Relaxed structures: MgLa2GeO6

In MgLa2GeO6, one Mg atom in 7 was replaced by Li, Sb or Au. All runs used one cell of 70 atoms, in which the atoms and the lattice relaxed.

Li substituting for Mg in MgLa2GeO6 (R-3), 1 in 7, relaxed in r2SCAN:
{"group": "R-3", "cell": {"a": 14.614, "c": 13.315}, "sites": [["Ge", "3b", 0, 0, 0.5], ["Ge", "18f", 0.047, 0.2386, 0.1672], ["La", "6c", 0, 0, 0.2452], ["La", "18f", 0.0469, 0.2339, 0.9189], ["La", "18f", 0.0474, 0.2378, 0.4159], ["Li", "3a", 0, 0, 0], ["Mg", "18f", 0.0475, 0.2381, 0.6666], ["O", "18f", 0.0023, 0.8945, 0.4193], ["O", "18f", 0.0096, 0.6327, 0.0856], ["O", "18f", 0.0135, 0.5265, 0.2465], ["O", "18f", 0.0371, 0.6065, 0.5815], ["O", "18f", 0.0489, 0.1342, 0.0867], ["O", "18f", 0.0584, 0.8702, 0.7523], ["O", "18f", 0.0863, 0.8453, 0.2491]]}

Li substituting for Mg in MgLa2GeO6 (R-3), 1 in 7, relaxed in PBEsol:
{"group": "R-3", "cell": {"a": 14.587, "c": 13.235}, "sites": [["Ge", "3b", 0, 0, 0.5], ["Ge", "18f", 0.047, 0.2385, 0.1671], ["La", "6c", 0, 0, 0.2451], ["La", "18f", 0.0468, 0.2338, 0.9191], ["La", "18f", 0.0474, 0.2378, 0.4156], ["Li", "3a", 0, 0, 0], ["Mg", "18f", 0.0475, 0.2381, 0.6666], ["O", "18f", 0.0041, 0.8949, 0.419], ["O", "18f", 0.009, 0.6341, 0.0853], ["O", "18f", 0.0148, 0.5282, 0.2468], ["O", "18f", 0.0377, 0.6053, 0.5821], ["O", "18f", 0.0502, 0.1342, 0.086], ["O", "18f", 0.058, 0.8716, 0.752], ["O", "18f", 0.0867, 0.8441, 0.2496]]}

Li substituting for Mg in MgLa2GeO6 (R-3), 1 in 7, relaxed in r2SCAN+rVV10:
{"group": "R-3", "cell": {"a": 14.563, "c": 13.269}, "sites": [["Ge", "3a", 0, 0, 0], ["Ge", "18f", 0.047, 0.8084, 0.6672], ["La", "6c", 0, 0, 0.2548], ["La", "18f", 0.0468, 0.813, 0.4187], ["La", "18f", 0.0473, 0.8095, 0.916], ["Li", "3b", 0, 0, 0.5], ["Mg", "18f", 0.0476, 0.8094, 0.1666], ["O", "18f", 0.0016, 0.1076, 0.9192], ["O", "18f", 0.0101, 0.3778, 0.5855], ["O", "18f", 0.013, 0.4873, 0.7467], ["O", "18f", 0.0365, 0.4298, 0.0814], ["O", "18f", 0.0479, 0.9144, 0.5865], ["O", "18f", 0.0588, 0.1889, 0.2521], ["O", "18f", 0.0857, 0.2401, 0.749]]}

Sb substituting for Mg in MgLa2GeO6 (R-3), 1 in 7, spin-polarized, relaxed in r2SCAN:
{"group": "R-3", "cell": {"a": 14.853, "c": 13.279}, "sites": [["Ge", "3a", 0, 0, 0], ["Ge", "18f", 0.0506, 0.8069, 0.6653], ["La", "6c", 0, 0, 0.2441], ["La", "18f", 0.0519, 0.8126, 0.9166], ["La", "18f", 0.0521, 0.8049, 0.4171], ["Mg", "18f", 0.0466, 0.8112, 0.1679], ["O", "18f", 0.0044, 0.1067, 0.9171], ["O", "18f", 0.0088, 0.3792, 0.582], ["O", "18f", 0.0264, 0.4906, 0.7436], ["O", "18f", 0.034, 0.4262, 0.0805], ["O", "18f", 0.057, 0.185, 0.2607], ["O", "18f", 0.0686, 0.9079, 0.5723], ["O", "18f", 0.0872, 0.2407, 0.7475], ["Sb", "3b", 0, 0, 0.5]]}

Sb substituting for Mg in MgLa2GeO6 (R-3), 1 in 7, spin-polarized, relaxed in PBEsol:
{"group": "R-3", "cell": {"a": 14.819, "c": 13.216}, "sites": [["Ge", "3b", 0, 0, 0.5], ["Ge", "18f", 0.0503, 0.2435, 0.1654], ["La", "6c", 0, 0, 0.257], ["La", "18f", 0.0525, 0.2397, 0.4165], ["La", "18f", 0.0526, 0.2473, 0.9173], ["Mg", "18f", 0.0469, 0.2355, 0.6679], ["O", "18f", 0.0058, 0.898, 0.4166], ["O", "18f", 0.0082, 0.6306, 0.0811], ["O", "18f", 0.0275, 0.5373, 0.2435], ["O", "18f", 0.0341, 0.6063, 0.5804], ["O", "18f", 0.057, 0.8735, 0.7605], ["O", "18f", 0.0702, 0.161, 0.0716], ["O", "18f", 0.0875, 0.8457, 0.2482], ["Sb", "3a", 0, 0, 0]]}

Sb substituting for Mg in MgLa2GeO6 (R-3), 1 in 7, spin-polarized, relaxed in r2SCAN+rVV10:
{"group": "R-3", "cell": {"a": 14.807, "c": 13.233}, "sites": [["Ge", "3b", 0, 0, 0.5], ["Ge", "18f", 0.0507, 0.2438, 0.1652], ["La", "6c", 0, 0, 0.2552], ["La", "18f", 0.0518, 0.239, 0.4166], ["La", "18f", 0.0521, 0.2473, 0.9172], ["Mg", "18f", 0.0466, 0.2354, 0.668], ["O", "18f", 0.0036, 0.8972, 0.4171], ["O", "18f", 0.0094, 0.6295, 0.0822], ["O", "18f", 0.0261, 0.5352, 0.2439], ["O", "18f", 0.0339, 0.608, 0.5808], ["O", "18f", 0.0572, 0.8716, 0.7605], ["O", "18f", 0.0683, 0.1602, 0.0723], ["O", "18f", 0.0867, 0.8465, 0.2475], ["Sb", "3a", 0, 0, 0]]}

Sb substituting for Mg in MgLa2GeO6 (R-3), 1 in 7, spin-polarized, relaxed in HSE06:
{"group": "R-3", "cell": {"a": 14.834, "c": 13.246}, "sites": [["Ge", "3a", 0, 0, 0], ["Ge", "18f", 0.0504, 0.8068, 0.6651], ["La", "6c", 0, 0, 0.2423], ["La", "18f", 0.0523, 0.8052, 0.4171], ["La", "18f", 0.0524, 0.8126, 0.9163], ["Mg", "18f", 0.0467, 0.8112, 0.1679], ["O", "18f", 0.0057, 0.1071, 0.917], ["O", "18f", 0.0077, 0.3778, 0.5816], ["O", "18f", 0.0273, 0.4902, 0.7431], ["O", "18f", 0.0341, 0.4271, 0.08], ["O", "18f", 0.0566, 0.1835, 0.2613], ["O", "18f", 0.0696, 0.908, 0.5716], ["O", "18f", 0.0879, 0.2416, 0.7476], ["Sb", "3b", 0, 0, 0.5]]}

Au substituting for Mg in MgLa2GeO6 (R-3), 1 in 7, spin-polarized, relaxed in r2SCAN:
{"group": "R3", "cell": {"a": 14.753, "c": 13.342}, "sites": [["Au", "3a", 0, 0, 0.7375], ["Ge", "3a", 0, 0, 0.2507], ["Ge", "9b", 0.0485, 0.8073, 0.92], ["Ge", "9b", 0.1393, 0.4232, 0.2508], ["La", "3a", 0, 0, 0.4932], ["La", "3a", 0, 0, 0.9996], ["La", "9b", 0.0493, 0.812, 0.1687], ["La", "9b", 0.0518, 0.8075, 0.6708], ["La", "9b", 0.1433, 0.4264, 0.5009], ["La", "9b", 0.1447, 0.4273, 0.0023], ["Mg", "9b", 0.0472, 0.8104, 0.4195], ["Mg", "9b", 0.1431, 0.4295, 0.7518], ["O", "9b", 0.0021, 0.1067, 0.1704], ["O", "9b", 0.0088, 0.3757, 0.8351], ["O", "9b", 0.0232, 0.4896, 0.9951], ["O", "9b", 0.0362, 0.4285, 0.3329], ["O", "9b", 0.0445, 0.701, 0.0008], ["O", "9b", 0.0577, 0.1849, 0.5106], ["O", "9b", 0.0588, 0.9157, 0.8396], ["O", "9b", 0.0883, 0.2419, 0.0033], ["O", "9b", 0.0958, 0.7265, 0.5047], ["O", "9b", 0.1066, 0.1033, 0.3344], ["O", "9b", 0.1541, 0.8037, 0.8397], ["O", "9b", 0.1569, 0.068, 0.673], ["O", "9b", 0.1794, 0.7559, 0.1677], ["O", "9b", 0.1883, 0.1297, 0.9975]]}

Au substituting for Mg in MgLa2GeO6 (R-3), 1 in 7, spin-polarized, relaxed in PBEsol:
{"group": "R3", "cell": {"a": 14.723, "c": 13.264}, "sites": [["Au", "3a", 0, 0, 0.2683], ["Ge", "3a", 0, 0, 0.75], ["Ge", "9b", 0.0493, 0.2435, 0.4156], ["Ge", "9b", 0.1407, 0.7149, 0.7468], ["La", "3a", 0, 0, 0.002], ["La", "3a", 0, 0, 0.5091], ["La", "9b", 0.0502, 0.2398, 0.1653], ["La", "9b", 0.0512, 0.2398, 0.6642], ["La", "9b", 0.1408, 0.7188, 0.9952], ["La", "9b", 0.1454, 0.7164, 0.4981], ["Mg", "9b", 0.047, 0.2371, 0.9147], ["Mg", "9b", 0.144, 0.714, 0.2468], ["O", "9b", 0.0049, 0.8971, 0.6654], ["O", "9b", 0.0096, 0.6327, 0.3314], ["O", "9b", 0.018, 0.5313, 0.4942], ["O", "9b", 0.0357, 0.6054, 0.8283], ["O", "9b", 0.0407, 0.3415, 0.499], ["O", "9b", 0.0583, 0.8716, 0.0022], ["O", "9b", 0.0705, 0.1595, 0.3237], ["O", "9b", 0.0892, 0.577, 0.1659], ["O", "9b", 0.0965, 0.3697, 0], ["O", "9b", 0.1081, 0.0038, 0.8302], ["O", "9b", 0.1421, 0.083, 0.1613], ["O", "9b", 0.1564, 0.3584, 0.3384], ["O", "9b", 0.1787, 0.4239, 0.6636], ["O", "9b", 0.183, 0.0575, 0.4887]]}

Au substituting for Mg in MgLa2GeO6 (R-3), 1 in 7, spin-polarized, relaxed in r2SCAN+rVV10:
{"group": "R3", "cell": {"a": 14.703, "c": 13.295}, "sites": [["Au", "3a", 0, 0, 0.2642], ["Ge", "3a", 0, 0, 0.7493], ["Ge", "9b", 0.0496, 0.2436, 0.4158], ["Ge", "9b", 0.1407, 0.7152, 0.7467], ["La", "3a", 0, 0, 0.001], ["La", "3a", 0, 0, 0.5067], ["La", "9b", 0.0501, 0.2402, 0.1654], ["La", "9b", 0.0507, 0.2393, 0.6644], ["La", "9b", 0.1407, 0.7184, 0.9958], ["La", "9b", 0.1453, 0.7158, 0.4978], ["Mg", "9b", 0.047, 0.2372, 0.9148], ["Mg", "9b", 0.1438, 0.7139, 0.247], ["O", "9b", 0.0026, 0.8962, 0.6656], ["O", "9b", 0.0107, 0.632, 0.3325], ["O", "9b", 0.0166, 0.5288, 0.4938], ["O", "9b", 0.0358, 0.6071, 0.8288], ["O", "9b", 0.043, 0.3426, 0.4983], ["O", "9b", 0.059, 0.8699, 0.0023], ["O", "9b", 0.0677, 0.157, 0.3265], ["O", "9b", 0.0887, 0.8461, 0.4988], ["O", "9b", 0.0945, 0.3692, 0.0003], ["O", "9b", 0.1065, 0.0015, 0.8296], ["O", "9b", 0.1422, 0.0843, 0.1602], ["O", "9b", 0.1567, 0.3565, 0.338], ["O", "9b", 0.18, 0.4255, 0.6634], ["O", "9b", 0.1854, 0.058, 0.4894]]}
